Relaxed structures: Mg2HgZnS4

In Mg2HgZnS4, every Mg atom was replaced by Be or Ca. Each began in the structure of Mg2HgZnS4, and the atoms and the lattice relaxed within its symmetry.

Mg2HgZnS4 (R3m), relaxed in r2SCAN (our DFT code):
{"group": "R3m", "cell": {"a": 3.991, "c": 39.445}, "sites": [["Hg", "3a", 0, 0, 0.0034], ["Mg", "3a", 0, 0, 0.248], ["Mg", "3a", 0, 0, 0.4983], ["S", "3a", 0, 0, 0.0676], ["S", "3a", 0, 0, 0.3098], ["S", "3a", 0, 0, 0.5603], ["S", "3a", 0, 0, 0.811], ["Zn", "3a", 0, 0, 0.7518]]}

Mg2HgZnS4 (R3m), relaxed in OFR2 (VASP):
{"group": "R3m", "cell": {"a": 3.968, "c": 39.245}, "sites": [["Hg", "3a", 0, 0, 0.0034], ["Mg", "3a", 0, 0, 0.2477], ["Mg", "3a", 0, 0, 0.4984], ["S", "3a", 0, 0, 0.0678], ["S", "3a", 0, 0, 0.3094], ["S", "3a", 0, 0, 0.5602], ["S", "3a", 0, 0, 0.8112], ["Zn", "3a", 0, 0, 0.7519]]}

Mg2HgZnS4 (R3m), relaxed in vdW-DF2 (SIESTA):
{"group": "R3m", "cell": {"a": 4.086, "c": 40.244}, "sites": [["Hg", "3a", 0, 0, 0.9974], ["Mg", "3a", 0, 0, 0.5015], ["Mg", "3a", 0, 0, 0.7522], ["S", "3a", 0, 0, 0.1881], ["S", "3a", 0, 0, 0.4396], ["S", "3a", 0, 0, 0.6906], ["S", "3a", 0, 0, 0.9327], ["Zn", "3a", 0, 0, 0.2478]]}

Be2HgZnS4 (R3m), relaxed in PBEsol (our DFT code):
{"group": "R3m", "cell": {"a": 3.661, "c": 37.035}, "sites": [["Be", "3a", 0, 0, 0.2433], ["Be", "3a", 0, 0, 0.5034], ["Hg", "3a", 0, 0, 0.0011], ["S", "3a", 0, 0, 0.067], ["S", "3a", 0, 0, 0.2988], ["S", "3a", 0, 0, 0.5595], ["S", "3a", 0, 0, 0.8195], ["Zn", "3a", 0, 0, 0.7574]]}

Be2HgZnS4 (R3m), relaxed in OFR2 (VASP):
{"group": "R3m", "cell": {"a": 3.674, "c": 37.246}, "sites": [["Be", "3a", 0, 0, 0.2433], ["Be", "3a", 0, 0, 0.5034], ["Hg", "3a", 0, 0, 0.0013], ["S", "3a", 0, 0, 0.0674], ["S", "3a", 0, 0, 0.2986], ["S", "3a", 0, 0, 0.5592], ["S", "3a", 0, 0, 0.8193], ["Zn", "3a", 0, 0, 0.7576]]}

Ca2HgZnS4 (R3m), relaxed in PBEsol (our DFT code):
{"group": "R3m", "cell": {"a": 4.138, "c": 41.919}, "sites": [["Ca", "3a", 0, 0, 0.5043], ["Ca", "3a", 0, 0, 0.7467], ["Hg", "3a", 0, 0, 0.9938], ["S", "3a", 0, 0, 0.197], ["S", "3a", 0, 0, 0.4402], ["S", "3a", 0, 0, 0.6823], ["S", "3a", 0, 0, 0.9336], ["Zn", "3a", 0, 0, 0.2521]]}

Ca2HgZnS4 (R3m), relaxed in OFR2 (VASP):
{"group": "R3m", "cell": {"a": 4.147, "c": 41.979}, "sites": [["Ca", "3a", 0, 0, 0.2531], ["Ca", "3a", 0, 0, 0.4956], ["Hg", "3a", 0, 0, 0.0064], ["S", "3a", 0, 0, 0.0668], ["S", "3a", 0, 0, 0.3173], ["S", "3a", 0, 0, 0.5597], ["S", "3a", 0, 0, 0.8031], ["Zn", "3a", 0, 0, 0.748]]}

Ca2HgZnS4 (R3m), relaxed in vdW-DF2 (SIESTA):
{"group": "R3m", "cell": {"a": 4.281, "c": 42.449}, "sites": [["Ca", "3a", 0, 0, 0.5042], ["Ca", "3a", 0, 0, 0.7475], ["Hg", "3a", 0, 0, 0.9952], ["S", "3a", 0, 0, 0.1951], ["S", "3a", 0, 0, 0.4397], ["S", "3a", 0, 0, 0.6832], ["S", "3a", 0, 0, 0.9335], ["Zn", "3a", 0, 0, 0.2516]]}
